InGa2Sb3 (C2221)

InGa2Sb3 was modelled from InGa2As3 (I-4m2; itself made from GaAs by substitution) by rearranging the Ga and In atoms into a pattern of space group C2221, then replacing As by Sb.

Structure relaxed by PBEsol in the program VASP. Also run on that structure: r2SCAN (VASP). Relaxed separately: the machine-learned potential MACE-MPA-0.

Computing times, on virtual CPUs of a shared server
Method | k-points | One run
PBEsol (VASP) | 4×5×4 | 4.4 min on 2 CPUs
r2SCAN (VASP) | 4×5×4 | 5.6 min on 4 CPUs
MACE-MPA-0 | n/a | under 1 s on 1 CPU
One run is the wall time to compute the 12-atom cell from scratch, at fixed geometry with those k-points, plus any analysis of its bands, orbitals and charges, which differs between methods.

The crystal is orthorhombic (C2221). Its primitive cell in POSCAR format:
InGa2Sb3
1.0
4.4272 -4.4272 0
4.4167 4.4167 0
-2.2136 2.2136 9.3652
Ga In Sb
4 2 6
Direct
0.8318 0 0.6635
0.3275 0.5 0.6551
0.1638 0 0.3275
0.9955 0.5 0.991
0.6656 0.5 0.3313
0.4937 0 0.9873
0.3111 0.25 0.1593
0.8482 0.75 0.1593
0.6682 0.2653 0.8188
0.1505 0.7347 0.8188
0.0088 0.2347 0.4998
0.4911 0.7653 0.4998

In has 4 Sb at 2.80 Å; Ga has 4 Sb at 2.65 to 2.67 Å.

Property | PBEsol | MACE-MPA-0 | r2SCAN
Band gap (eV) | 0.00 | n/a | 0.24
Formation energy (eV/atom) | −0.098 | −0.143 | n/a
Volume per atom (Å³) | 30.52 | 31.78 | n/a
Bulk modulus (GPa) | n/a | 46 | n/a

It has no band gap in PBEsol.

At 0 K, MACE-MPA-0 finds no imaginary vibration in a supercell of 48 atoms.